Relaxed structures: Pb4O2SBr2

In Pb4O2SBr2, every Pb atom was replaced by Ge or Sr. Each began in the structure of Pb4O2SBr2, and the atoms and the lattice relaxed within its symmetry.

Pb4O2SBr2 (C2/m), relaxed in r2SCAN (our DFT code):
{"group": "C2/m", "cell": {"a": 15.879, "b": 4.035, "c": 7.705, "beta": 108.16}, "sites": [["Br", "4i", 0.1338, 0, 0.5692], ["O", "4i", 0.1777, 0.5, 0.9763], ["Pb", "4i", 0.0403, 0.5, 0.7744], ["Pb", "4i", 0.211, 0, 0.1606], ["S", "2a", 0, 0, 0]]}

Pb4O2SBr2 (C2/m), relaxed in MS-PBEl (VASP):
{"group": "C2/m", "cell": {"a": 16.072, "b": 4.084, "c": 7.82, "beta": 107.58}, "sites": [["Br", "4i", 0.1342, 0, 0.575], ["O", "4i", 0.1785, 0.5, 0.9798], ["Pb", "4i", 0.0427, 0.5, 0.7804], ["Pb", "4i", 0.2115, 0, 0.1595], ["S", "2a", 0, 0, 0]]}

Ge4O2SBr2 (C2/m), unstable to distortion according to a learned potential, relaxed in PBEsol (our DFT code):
{"group": "C2/m", "cell": {"a": 14.35, "b": 3.698, "c": 7.077, "beta": 107.64}, "sites": [["Br", "4i", 0.1384, 0, 0.5783], ["Ge", "4i", 0.0461, 0.5, 0.7897], ["Ge", "4i", 0.218, 0, 0.1631], ["O", "4i", 0.1791, 0.5, 0.9745], ["S", "2a", 0, 0, 0]]}

Sr4O2SBr2 (C2/m), unstable to distortion according to a learned potential, relaxed in PBEsol (our DFT code) (doubtful: two programs disagree under PBEsol):
{"group": "C2/m", "cell": {"a": 15.896, "b": 4.113, "c": 7.683, "beta": 111.33}, "sites": [["Br", "4i", 0.1245, 0, 0.5406], ["O", "4i", 0.1743, 0.5, 0.9786], ["S", "2a", 0, 0, 0], ["Sr", "4i", 0.0323, 0.5, 0.7735], ["Sr", "4i", 0.2098, 0, 0.1454]]}
